Relaxed structures: CdF2

Biaxial strain was applied to CdF2 in the (001) plane. Positive strain is tensile. The atoms and the rest of the lattice relaxed, so that the only stress is the imposed one.

CdF2 (Fm-3m), +0.75% biaxial strain in the (001) plane, relaxed in PBEsol (GPAW):
{"group": "I4/mmm", "cell": {"a": 3.83, "c": 5.345}, "sites": [["Cd", "2a", 0, 0, 0], ["F", "4d", 0, 0.5, 0.25]]}

CdF2 (Fm-3m), +1.5% biaxial strain in the (001) plane, relaxed in PBEsol (GPAW):
{"group": "I4/mmm", "cell": {"a": 3.859, "c": 5.316}, "sites": [["Cd", "2a", 0, 0, 0], ["F", "4d", 0, 0.5, 0.25]]}

CdF2 (Fm-3m), +1.5% biaxial strain in the (001) plane, relaxed in PBE (VASP):
{"group": "I4/mmm", "cell": {"a": 3.941, "c": 5.434}, "sites": [["Cd", "2a", 0, 0, 0], ["F", "4d", 0, 0.5, 0.25]]}

CdF2 (Fm-3m), +2.25% biaxial strain in the (001) plane, relaxed in PBEsol (GPAW):
{"group": "I4/mmm", "cell": {"a": 3.887, "c": 5.288}, "sites": [["Cd", "2a", 0, 0, 0], ["F", "4d", 0, 0.5, 0.25]]}

CdF2 (Fm-3m), +2.25% biaxial strain in the (001) plane, relaxed in PBE (VASP):
{"group": "I4/mmm", "cell": {"a": 3.97, "c": 5.407}, "sites": [["Cd", "2a", 0, 0, 0], ["F", "4d", 0, 0.5, 0.25]]}

CdF2 (Fm-3m), +2.25% biaxial strain in the (001) plane, other dimensions held, relaxed in PBEsol (GPAW):
{"group": "I4/mmm", "cell": {"a": 3.887, "c": 5.376}, "sites": [["Cd", "2a", 0, 0, 0], ["F", "4d", 0, 0.5, 0.25]]}

CdF2 (Fm-3m), +2.25% biaxial strain in the (001) plane, other dimensions held, relaxed in PBE (VASP):
{"group": "I4/mmm", "cell": {"a": 3.97, "c": 5.491}, "sites": [["Cd", "2a", 0, 0, 0], ["F", "4d", 0, 0.5, 0.25]]}
